Relaxed structures: Pb2HfSnO6

Biaxial strain was applied to Pb2HfSnO6 in the (001) plane. Positive strain is tensile. The atoms and the rest of the lattice relaxed, so that the only stress is the imposed one.

Pb2HfSnO6 (P4/m), -0.75% biaxial strain in the (001) plane, relaxed in PBEsol (GPAW):
{"group": "P4/m", "cell": {"a": 5.674, "c": 4.184}, "sites": [["Hf", "1d", 0.5, 0.5, 0.5], ["O", "1a", 0, 0, 0], ["O", "1c", 0.5, 0.5, 0], ["O", "4k", 0.1978, 0.2991, 0.5], ["Pb", "2e", 0, 0.5, 0], ["Sn", "1b", 0, 0, 0.5]]}

Pb2HfSnO6 (P4/m), -1.5% biaxial strain in the (001) plane, relaxed in PBEsol (GPAW):
{"group": "P4/m", "cell": {"a": 5.631, "c": 4.209}, "sites": [["Hf", "1d", 0.5, 0.5, 0.5], ["O", "1a", 0, 0, 0], ["O", "1c", 0.5, 0.5, 0], ["O", "4k", 0.1948, 0.302, 0.5], ["Pb", "2e", 0, 0.5, 0], ["Sn", "1b", 0, 0, 0.5]]}

Pb2HfSnO6 (P4/m), -2.25% biaxial strain in the (001) plane, relaxed in PBEsol (GPAW):
{"group": "P4/m", "cell": {"a": 5.588, "c": 4.234}, "sites": [["Hf", "1d", 0.5, 0.5, 0.5], ["O", "1a", 0, 0, 0], ["O", "1c", 0.5, 0.5, 0], ["O", "4k", 0.1918, 0.3048, 0.5], ["Pb", "2e", 0, 0.5, 0], ["Sn", "1b", 0, 0, 0.5]]}

Pb2HfSnO6 (P4/m), -2.25% biaxial strain in the (001) plane, other dimensions held, relaxed in PBEsol (GPAW):
{"group": "P4/m", "cell": {"a": 5.588, "c": 4.161}, "sites": [["Hf", "1d", 0.5, 0.5, 0.5], ["O", "1a", 0, 0, 0], ["O", "1c", 0.5, 0.5, 0], ["O", "4k", 0.1933, 0.3032, 0.5], ["Pb", "2e", 0, 0.5, 0], ["Sn", "1b", 0, 0, 0.5]]}
